Relaxed structures: ZrRh26

A second Zr atom was put on Rh sites at different distances from the first, in Zr-doped Rh. All runs used one cell of 27 atoms, in which the atoms and the lattice relaxed.

ZrRh26 (Fm-3m), relaxed in r2SCAN:
{"group": "Fm-3m", "cell": {"a": 11.462}, "sites": [["Rh", "24e", 0, 0, 0.3323], ["Rh", "32f", 0.1668, 0.1668, 0.3332], ["Rh", "48h", 0, 0.1669, 0.1669], ["Zr", "4a", 0, 0, 0]]}

ZrRh26 (Fm-3m), relaxed in PBEsol:
{"group": "Fm-3m", "cell": {"a": 11.4}, "sites": [["Rh", "24e", 0, 0, 0.3324], ["Rh", "32f", 0.1668, 0.1668, 0.3332], ["Rh", "48h", 0, 0.1671, 0.1671], ["Zr", "4a", 0, 0, 0]]}

Zr2Rh25 (Immm), close pair, relaxed in r2SCAN:
{"group": "Immm", "cell": {"a": 8.16, "b": 8.161, "c": 11.506}, "sites": [["Rh", "2a", 0, 0, 0], ["Rh", "4e", 0.1667, 0.5, 0.5], ["Rh", "4i", 0, 0, 0.3348], ["Rh", "8l", 0, 0.3339, 0.331], ["Rh", "8m", 0.1643, 0.5, 0.1636], ["Rh", "8n", 0.1665, 0.1654, 0.5], ["Rh", "16o", 0.1677, 0.165, 0.1691], ["Zr", "4g", 0, 0.3178, 0]]}

Zr2Rh25 (Immm), close pair, relaxed in PBEsol:
{"group": "Immm", "cell": {"a": 8.11, "b": 8.111, "c": 11.45}, "sites": [["Rh", "2b", 0, 0.5, 0.5], ["Rh", "4h", 0, 0.1669, 0.5], ["Rh", "4j", 0, 0.5, 0.1653], ["Rh", "8l", 0, 0.1652, 0.1646], ["Rh", "8m", 0.1663, 0, 0.3314], ["Rh", "8n", 0.1656, 0.3336, 0], ["Rh", "16o", 0.1649, 0.3322, 0.331], ["Zr", "4e", 0.1811, 0, 0]]}

Zr2Rh25 (I4/mmm), middle pair, relaxed in r2SCAN:
{"group": "I4/mmm", "cell": {"a": 8.154, "c": 11.516}, "sites": [["Rh", "2a", 0, 0, 0], ["Rh", "8h", 0.1684, 0.1684, 0.5], ["Rh", "8i", 0, 0.3343, 0], ["Rh", "16m", 0.1676, 0.1676, 0.1668], ["Rh", "16n", 0, 0.3349, 0.3337], ["Zr", "4e", 0, 0, 0.3349]]}

Zr2Rh25 (I4/mmm), middle pair, relaxed in PBEsol:
{"group": "I4/mmm", "cell": {"a": 8.107, "c": 11.453}, "sites": [["Rh", "2a", 0, 0, 0], ["Rh", "8h", 0.1687, 0.1687, 0.5], ["Rh", "8i", 0, 0.334, 0], ["Rh", "16m", 0.1678, 0.1678, 0.1666], ["Rh", "16n", 0, 0.3351, 0.3335], ["Zr", "4e", 0, 0, 0.335]]}

Zr2Rh25 (R-3m), far pair, relaxed in r2SCAN:
{"group": "R-3m", "cell": {"a": 8.153, "c": 19.953}, "sites": [["Rh", "3b", 0, 0, 0.5], ["Rh", "18g", 0, 0.3308, 0.5], ["Rh", "18h", 0.1086, 0.5543, 0.3894], ["Rh", "18h", 0.1096, 0.5548, 0.7217], ["Rh", "18h", 0.1098, 0.5549, 0.0559], ["Zr", "6c", 0, 0, 0.1656]]}

Zr2Rh25 (R-3m), far pair, relaxed in PBEsol:
{"group": "R-3m", "cell": {"a": 8.107, "c": 19.842}, "sites": [["Rh", "3a", 0, 0, 0], ["Rh", "18f", 0, 0.3306, 0], ["Rh", "18h", 0.1085, 0.5542, 0.8892], ["Rh", "18h", 0.1095, 0.5548, 0.2216], ["Rh", "18h", 0.1099, 0.555, 0.5559], ["Zr", "6c", 0, 0, 0.3343]]}
